Computed properties of GaScB2N4 (Cm)

This crystal was modelled from GaAlB2N4 (Cm; itself made from AlN by substitution) by replacing Al by Sc.

The geometry is from PBEsol (VASP, 520 eV cutoff) under symmetry constraints. Single-point runs followed with the hybrid PBE0 (VASP) and r2SCAN+rVV10 (VASP).

Computing times, on virtual CPUs of a shared Intel Xeon server
Method | k-points | One run
PBEsol (VASP) | 9×6×9 | 2.3 min on 1 CPU
r2SCAN+rVV10 (VASP) | 9×6×9 | 3.3 min on 2 CPUs
PBE0 (VASP) | 5×4×5 | 4.5 min on 16 CPUs
One run is the wall time to compute the 8-atom cell from scratch, at fixed geometry with those k-points, plus any analysis of its bands, orbitals and charges, which differs between methods.

A machine-learned potential finds that this structure, once disturbed, distorts and gains at least 361 meV per atom. The PBE0 k-mesh misses a band edge, which was reached by a step of 0.18 eV along the PBEsol bands.

The crystal is monoclinic, Cm (No. 8), with a = 10.481 Å, b = 2.925 Å, c = 5.365 Å, β = 118.8°. Its sites are B 2a (0.7550, 0, 0.394), 2a (0.0094, 0, 0.345); N 2a (0.9247, 0, 0.523), 2a (0.6885, 0, 0.072), 2a (0.4615, 0, 0.174), 2a (0.1954, 0, 0.509); Sc 2a (0.4723, 0, 0.804); Ga 2a (0.2532, 0, 0.941). Sc has 4 N at 1.99 to 2.04 Å; Ga has 4 N at 1.89 to 2.09 Å; B has 4 N at 1.52 to 1.81 Å.

At 0 K, PBEsol finds it unstable against strain.

Band gap (eV): PBEsol gives 1.97, PBE0 gives 4.21, r2SCAN+rVV10 gives 2.43
Formation energy (eV/atom): PBEsol gives −0.765
Volume per atom (Å³): PBEsol gives 9.01
Mean static permittivity: PBEsol gives 17.5
Harmonic-mean electron mass (m_e): PBEsol gives 0.801
Harmonic-mean hole mass (m_e): PBEsol gives 1.20
Long-wavelength refractive index: PBEsol gives 2.59

In PBEsol the gap is indirect; the valence edge is mainly N p; the conduction edge is mainly Sc d. The machine-learned potential SevenNet-0 has no result, as it relaxes the crystal to another structure.